Crystal record: BaCaMnO4 (I4mm)

This crystal was built from BaSrMnO4 (I4mm) by replacing Sr by Ca.

How was it computed?
We optimised the atoms and lattice with plane-wave HSE06 in our DFT code, keeping the symmetry. We then ran PBEsol+U (VASP; U = 4.5 eV on Mn d) on the result. For comparison we relaxed it with r2SCAN (our DFT code).

Computing times, on virtual CPUs of a shared AMD EPYC server
Method | k-points | One run
HSE06 (our DFT code) | 5×5×5 | 95 s on 6 CPUs
HSE06 (VASP) | 3×3×3 | not given
r2SCAN (our DFT code) | 5×5×5 | 2.1 min on 1 CPU
PBEsol+U (VASP) | 5×5×5 | not given
MS-PBEl (VASP) | 5×5×5 | not given
mBJ (VASP) | 5×5×5 | not given
HISS (our DFT code) | 3×3×3 | 55 s on 2 CPUs
PBEsol+DMFT (w2dynamics) | 10×10×10 | not given
One run is the wall time to compute the 14-atom cell from scratch, at fixed geometry with those k-points, plus any analysis of its bands, orbitals and charges, which differs between methods. Semilocal runs correct the energies, forces and stresses of HSE06 (VASP) for a coarse k-mesh, and a single run's time leaves them out. DMFT's k-points and times are for primitive cells, which can have fewer atoms, and one run covers its bands and all the iterations of its loop.

The formation energy's elemental references include antiferromagnetic fcc Mn. Bulk BaCaMnO4 was computed with one antiparallel order, which can lower its symmetry. At its relaxed geometry under PBEsol, the parallel order ends about 105 meV per magnetic atom higher, and no other order was tried.

Where are the atoms?
The crystal is tetragonal (I4mm). Its 14-atom cell in extended XYZ format, in Å:
14
Lattice="3.7965 -3.7965 0 3.7963 3.7963 0 -1.8982 1.8982 6.4135" pbc="T T T"
O 0 0 6.396
O 1.898 -1.898 3.804
O 3.796 1.898 1.99
O 1.898 0 1.99
O 3.796 0 6.396
O 1.898 1.898 3.804
O 3.796 -1.898 1.99
O 5.695 0 1.99
Mn 1.898 -1.898 1.916
Mn 1.898 1.898 1.916
Ca 0 0 3.531
Ca 3.796 0 3.531
Ba 1.898 -1.898 6.354
Ba 1.898 1.898 6.354

What does the calculation predict?
Property | Method and value
Band gap (eV) | HSE06 gives 2.14, r2SCAN gives 0.96, PBEsol+U gives 0.65
Formation energy (eV/atom) | HSE06 gives −2.394, r2SCAN gives −2.688
Volume per atom (Å³) | HSE06 gives 13.20, r2SCAN gives 13.24

In HSE06 the gap is direct. The hybrid HISS in our DFT code disagrees on the band gap, giving 2.78 eV. Dynamical mean-field theory (PBEsol+DMFT in w2dynamics; U = 6.8 eV and J = 0.76 eV on Mn d; a static U of 8 eV on O p) describes the paramagnet at 600 K. Such results depend on U and J, and a gap is typically 0.6 eV off. The paramagnet is an insulator, whose states are 52% Mn d just below the gap and 78% just above. It has a gap of about 1.3 eV and unscreened d moments of up to 2.9 μB.

What is known of its stability?
At 0 K, PBEsol in our DFT code finds no imaginary vibration at the zone centre, though the machine-learned potential MACE-MPA-0 finds it unstable, with imaginary vibration at the zone centre (down to 105i cm⁻¹).